Relaxed structures: SnSSe

In SnSSe, a fraction x of the Sn atoms was replaced by Ge. Every composition used one cell of 12 atoms with 4 of these sites, and the atoms and the lattice relaxed.

SnSSe (Pccm), relaxed in LDA (SIESTA):
{"group": "Pccm", "cell": {"a": 5.867, "b": 8.709, "c": 6.493}, "sites": [["S", "4q", 0.2378, 0.3639, 0.5], ["Se", "4q", 0.2416, 0.1483, 0], ["Sn", "2f", 0.5, 0, 0.25], ["Sn", "2g", 0, 0.5, 0.25]]}

Sn3GeS4Se4 (P222), relaxed in rVV10 (our DFT code):
{"group": "P222", "cell": {"a": 6.051, "b": 6.531, "c": 9.184}, "sites": [["Ge", "1b", 0.5, 0, 0], ["S", "4u", 0.2283, 0.2502, 0.3663], ["Se", "4u", 0.263, 0.2299, 0.8629], ["Sn", "1d", 0, 0, 0.5], ["Sn", "1e", 0.5, 0.5, 0], ["Sn", "1g", 0, 0.5, 0.5]]}

Sn3GeS4Se4 (P222), relaxed in LDA (SIESTA):
{"group": "P222", "cell": {"a": 5.879, "b": 6.394, "c": 8.583}, "sites": [["Ge", "1b", 0.5, 0, 0], ["S", "4u", 0.2376, 0.2501, 0.3598], ["Se", "4u", 0.2517, 0.2296, 0.8582], ["Sn", "1d", 0, 0, 0.5], ["Sn", "1e", 0.5, 0.5, 0], ["Sn", "1g", 0, 0.5, 0.5]]}

SnGeS2Se2 (P222), relaxed in rVV10 (our DFT code):
{"group": "P222", "cell": {"a": 5.947, "b": 6.372, "c": 9.278}, "sites": [["Ge", "1b", 0.5, 0, 0], ["Ge", "1g", 0, 0.5, 0.5], ["S", "4u", 0.221, 0.2719, 0.3734], ["Se", "4u", 0.2606, 0.2296, 0.8594], ["Sn", "1d", 0, 0, 0.5], ["Sn", "1e", 0.5, 0.5, 0]]}

SnGeS2Se2 (P222), relaxed in LDA (SIESTA):
{"group": "P222", "cell": {"a": 5.8, "b": 6.241, "c": 8.636}, "sites": [["Ge", "1b", 0.5, 0, 0], ["Ge", "1g", 0, 0.5, 0.5], ["S", "4u", 0.2297, 0.2722, 0.3668], ["Se", "4u", 0.2494, 0.2293, 0.8543], ["Sn", "1d", 0, 0, 0.5], ["Sn", "1e", 0.5, 0.5, 0]]}

SnGe3S4Se4 (P222), relaxed in rVV10 (our DFT code):
{"group": "P222", "cell": {"a": 5.813, "b": 6.177, "c": 9.507}, "sites": [["Ge", "1b", 0.5, 0, 0], ["Ge", "1d", 0, 0, 0.5], ["Ge", "1g", 0, 0.5, 0.5], ["S", "4u", 0.2159, 0.2502, 0.3803], ["Se", "4u", 0.2562, 0.2294, 0.8574], ["Sn", "1e", 0.5, 0.5, 0]]}

SnGe3S4Se4 (P222), relaxed in LDA (SIESTA):
{"group": "P222", "cell": {"a": 5.706, "b": 6.05, "c": 8.812}, "sites": [["Ge", "1b", 0.5, 0, 0], ["Ge", "1d", 0, 0, 0.5], ["Ge", "1g", 0, 0.5, 0.5], ["S", "4u", 0.2231, 0.2499, 0.3735], ["Se", "4u", 0.2461, 0.2287, 0.8511], ["Sn", "1e", 0.5, 0.5, 0]]}

GeSSe (Pccm), relaxed in rVV10 (our DFT code):
{"group": "Pccm", "cell": {"a": 5.898, "b": 9.274, "c": 6.075}, "sites": [["Ge", "2f", 0.5, 0, 0.25], ["Ge", "2g", 0, 0.5, 0.25], ["S", "4q", 0.2145, 0.3769, 0.5], ["Se", "4q", 0.2671, 0.1371, 0]]}

GeSSe (Pccm), relaxed in LDA (SIESTA):
{"group": "Pccm", "cell": {"a": 5.811, "b": 8.56, "c": 5.955}, "sites": [["Ge", "2f", 0.5, 0, 0.25], ["Ge", "2g", 0, 0.5, 0.25], ["S", "4q", 0.2209, 0.3693, 0.5], ["Se", "4q", 0.258, 0.1431, 0]]}
